Relaxed structures: CsKLi2Se2

In CsKLi2Se2, every Se atom was replaced by S or Te. Each began in the structure of CsKLi2Se2, and the atoms and the lattice relaxed within its symmetry.

CsKLi2Se2 (P4mm), relaxed in r2SCAN (VASP):
{"group": "P4mm", "cell": {"a": 4.562, "c": 7.936}, "sites": [["Cs", "1a", 0, 0, 0.0006], ["K", "1b", 0.5, 0.5, 0.3452], ["Li", "2c", 0, 0.5, 0.6445], ["Se", "1a", 0, 0, 0.4639], ["Se", "1b", 0.5, 0.5, 0.8076]]}

CsKLi2Se2 (P4mm), relaxed in PBEsol (Quantum ESPRESSO):
{"group": "P4mm", "cell": {"a": 4.518, "c": 7.755}, "sites": [["Cs", "1a", 0, 0, 0.9987], ["K", "1b", 0.5, 0.5, 0.3395], ["Li", "2c", 0, 0.5, 0.6455], ["Se", "1a", 0, 0, 0.4634], ["Se", "1b", 0.5, 0.5, 0.8135]]}

CsKLi2Se2 (P4mm), relaxed in LDA (GPAW):
{"group": "P4mm", "cell": {"a": 4.45, "c": 7.614}, "sites": [["Cs", "1a", 0, 0, 0.0016], ["K", "1b", 0.5, 0.5, 0.336], ["Li", "2c", 0, 0.5, 0.6454], ["Se", "1a", 0, 0, 0.4624], ["Se", "1b", 0.5, 0.5, 0.8156]]}

CsKLi2S2 (P4mm), relaxed in PBEsol (Quantum ESPRESSO) (doubtful: two programs disagree under PBEsol):
{"group": "P4mm", "cell": {"a": 4.317, "c": 7.595}, "sites": [["Cs", "1a", 0, 0, 0], ["K", "1b", 0.5, 0.5, 0.3434], ["Li", "2c", 0, 0.5, 0.6448], ["S", "1a", 0, 0, 0.4675], ["S", "1b", 0.5, 0.5, 0.8057]]}

CsKLi2S2 (P4mm), relaxed in LDA (GPAW):
{"group": "P4mm", "cell": {"a": 4.252, "c": 7.435}, "sites": [["Cs", "1a", 0, 0, 0.0042], ["K", "1b", 0.5, 0.5, 0.3381], ["Li", "2c", 0, 0.5, 0.6447], ["S", "1a", 0, 0, 0.466], ["S", "1b", 0.5, 0.5, 0.8086]]}

CsKLi2Te2 (P4mm), relaxed in LDA (GPAW):
{"group": "P4mm", "cell": {"a": 4.795, "c": 7.936}, "sites": [["Cs", "1a", 0, 0, 0.9958], ["K", "1b", 0.5, 0.5, 0.3336], ["Li", "2c", 0, 0.5, 0.6463], ["Te", "1a", 0, 0, 0.4579], ["Te", "1b", 0.5, 0.5, 0.8264]]}

CsKLi2S2 (P4mm), held on the lattice of CsKLi2Se2, relaxed in r2SCAN (VASP):
{"group": "P4mm", "cell": {"a": 4.562, "c": 7.934}, "sites": [["Cs", "1a", 0, 0, 0.9884], ["K", "1b", 0.5, 0.5, 0.3659], ["Li", "2c", 0, 0.5, 0.6439], ["S", "1a", 0, 0, 0.4732], ["S", "1b", 0.5, 0.5, 0.791]]}

CsKLi2S2 (P4mm), held on the lattice of CsKLi2Se2, relaxed in PBEsol (Quantum ESPRESSO):
{"group": "P4mm", "cell": {"a": 4.518, "c": 7.754}, "sites": [["Cs", "1a", 0, 0, 0.9868], ["K", "1b", 0.5, 0.5, 0.3615], ["Li", "2c", 0, 0.5, 0.6446], ["S", "1a", 0, 0, 0.4728], ["S", "1b", 0.5, 0.5, 0.796]]}

CsKLi2S2 (P4mm), held on the lattice of CsKLi2Se2, relaxed in LDA (GPAW):
{"group": "P4mm", "cell": {"a": 4.45, "c": 7.615}, "sites": [["Cs", "1a", 0, 0, 0.9914], ["K", "1b", 0.5, 0.5, 0.3587], ["Li", "2c", 0, 0.5, 0.6443], ["S", "1a", 0, 0, 0.4698], ["S", "1b", 0.5, 0.5, 0.7979]]}
